Crystal record: ZrMoW2N2 (Amm2)

This crystal was built from ZrTiW2N2 (Amm2; itself made from Ti2N by substitution) by replacing Ti by Mo.

r2SCAN: meta-GGA DFT, gave the structure
HSE06: hybrid DFT, relaxed for itself

Computing times, on virtual CPUs of a shared AMD EPYC server
Method | k-points | One run
r2SCAN | 13×8×8 | 81 s on 1 CPU
r2SCAN+SOC | 13×8×8 | 2.1 min on 2 CPUs
HSE06 | 11×7×7 | 63 s on 4 CPUs
PBEsol+DMFT (w2dynamics) | 14×8×8 | not given
One run is the wall time to compute the 6-atom cell from scratch, at fixed geometry with those k-points, plus any analysis of its bands, orbitals and charges, which differs between methods. DMFT's k-points and times are for primitive cells, which can have fewer atoms, and one run covers its bands and all the iterations of its loop.

The plasma energy is the unscreened one, from the bands' slopes on the Fermi surface, which was sampled on a fine grid of its own, and not on the k-mesh. It is not the plasmon's energy, which is shifted by transitions between bands. Among metals that have been measured, Drude fits to optical data mostly come within 10% of such values for simple and noble metals. They are up to about 40% lower for transition metals and their compounds, and lower still for strongly correlated ones. The mean over directions is a root mean square. Spin-orbit coupling can matter with W: in tests on metals with 5d elements, it lowered the plasma energy by 5% typically and 17% at most. The product ρλ of resistivity and mean free path follows from the Fermi surface alone, which was sampled on a fine grid of its own, and not on the k-mesh. It assumes one mean free path λ for all electrons, and gives neither ρ nor λ by itself. The smaller it is, the less resistivity a thin film's or wire's surfaces add. As a guide to real films it is rough: among metals that have been measured, fits to resistivity against thickness match it for some, and are larger for most, at times tenfold. The mean over directions is a harmonic one. Spin-orbit coupling can matter with W: in tests on W and Pt, it raised ρλ by 10 to 25%. HSE06 tends to make a metal's bands too wide and its moments too large, so a GGA is often nearer to measurement.

Method | Formation energy (eV/atom) | Volume per atom (Å³) | Drude plasma energy (mean over directions), in eV | Resistivity times mean free path, ρλ (mean over directions), in 10⁻¹⁶ Ω m²
r2SCAN | −0.425 | 13.20 | 2.65 | 22.8
HSE06 | −0.362 | 12.98 | n/a | n/a

It has no band gap in r2SCAN, and the states at the Fermi level are mainly W d and Mo d. It has none in HSE06 either. Dynamical mean-field theory (PBEsol+DMFT in w2dynamics; U = 3.7 eV and J = 0.53 eV on Mo d; a static U of 6 eV on N p) describes the paramagnet at 600 K. Such results depend on U and J, and some true Mott insulators stay metals. The paramagnet is a Fermi liquid. It has a mass enhancement of 1.0 and no large unscreened d moment.

At 0 K, PBEsol in a DFT program finds it unstable, with imaginary vibration at the zone centre (down to 30i cm⁻¹).

{"space_group": "Amm2 (No. 38)", "abc_angstrom": [2.979, 7.009, 7.586], "angles": [90, 90, 90], "sites": [["N", "2b", 0.5, 0, 0.487], ["N", "2a", 0, 0, 0.016], ["Mo", "2a", 0, 0, 0.2839], ["Zr", "2a", 0, 0, 0.7186], ["W", "4e", 0.5, 0.2864, 0.4972]]}